Relaxed structures: BiSbSe2Te

Biaxial strain was applied to a sheet of BiSbSe2Te in its plane. Positive strain is tensile. Only the atoms relaxed in the strained cells.

A sheet of BiSbSe2Te, relaxed in r2SCAN (our DFT code):
5
Lattice="4.1835 0 0 -2.0917 3.623 0 0 0 20.304" pbc="T T F"
Se 0 2.415 6.551
Sb 2.092 1.208 8.005
Te 0 0 10.049
Bi 0 2.415 12.219
Se 2.092 1.208 13.757

A sheet of BiSbSe2Te, relaxed in LDA (CP2K):
5
Lattice="4.1152 0 0 -2.0576 3.5639 0 0 0 20.304" pbc="T T F"
Se 0 2.376 6.562
Sb 2.058 1.188 8.035
Te 0 0 10.052
Bi 0 2.376 12.188
Se 2.058 1.188 13.744

A sheet of BiSbSe2Te, -2% biaxial strain in its plane, relaxed in r2SCAN (our DFT code):
5
Lattice="4.1004 0 0 -2.0502 3.551 0 0 0 20.304" pbc="T T F"
Se 0 2.367 6.48
Sb 2.05 1.184 7.976
Te 0 0 10.047
Bi 0 2.367 12.249
Se 2.05 1.184 13.829

A sheet of BiSbSe2Te, -2% biaxial strain in its plane, relaxed in PBEsol (GPAW):
5
Lattice="4.0458 0 0 -2.0229 3.5037 0 0 0 20.304" pbc="T T F"
Se 0 2.336 6.49
Sb 2.023 1.168 7.998
Te 0 0 10.043
Bi 0 2.336 12.224
Se 2.023 1.168 13.826

A sheet of BiSbSe2Te, -1% biaxial strain in its plane, relaxed in r2SCAN (our DFT code):
5
Lattice="4.1422 0 0 -2.0711 3.5873 0 0 0 20.304" pbc="T T F"
Se 0 2.392 6.516
Sb 2.071 1.196 7.991
Te 0 0 10.048
Bi 0 2.392 12.234
Se 2.071 1.196 13.793

A sheet of BiSbSe2Te, -1% biaxial strain in its plane, relaxed in PBEsol (GPAW):
5
Lattice="4.0871 0 0 -2.0435 3.5395 0 0 0 20.304" pbc="T T F"
Se 0 2.36 6.527
Sb 2.044 1.18 8.014
Te 0 0 10.044
Bi 0 2.36 12.208
Se 2.044 1.18 13.789

A sheet of BiSbSe2Te, +1% biaxial strain in its plane, relaxed in r2SCAN (our DFT code):
5
Lattice="4.2259 0 0 -2.1129 3.6597 0 0 0 20.304" pbc="T T F"
Se 0 2.44 6.587
Sb 2.113 1.22 8.02
Te 0 0 10.051
Bi 0 2.44 12.204
Se 2.113 1.22 13.72

A sheet of BiSbSe2Te, +1% biaxial strain in its plane, relaxed in PBEsol (GPAW):
5
Lattice="4.1696 0 0 -2.0848 3.611 0 0 0 20.304" pbc="T T F"
Se 0 2.407 6.6
Sb 2.085 1.204 8.046
Te 0 0 10.046
Bi 0 2.407 12.176
Se 2.085 1.204 13.714

A sheet of BiSbSe2Te, +2% biaxial strain in its plane, relaxed in r2SCAN (our DFT code):
5
Lattice="4.2677 0 0 -2.1339 3.696 0 0 0 20.304" pbc="T T F"
Se 0 2.464 6.623
Sb 2.134 1.232 8.035
Te 0 0 10.052
Bi 0 2.464 12.189
Se 2.134 1.232 13.683

A sheet of BiSbSe2Te, +2% biaxial strain in its plane, relaxed in PBEsol (GPAW):
5
Lattice="4.2109 0 0 -2.1055 3.6467 0 0 0 20.304" pbc="T T F"
Se 0 2.431 6.638
Sb 2.105 1.216 8.061
Te 0 0 10.047
Bi 0 2.431 12.16
Se 2.105 1.216 13.676

A sheet of BiSbSe2Te, +2% biaxial strain in its plane, relaxed in LDA (CP2K):
5
Lattice="4.1975 0 0 -2.0988 3.6352 0 0 0 20.304" pbc="T T F"
Se 0 2.423 6.632
Sb 2.099 1.212 8.066
Te 0 0 10.055
Bi 0 2.423 12.156
Se 2.099 1.212 13.672
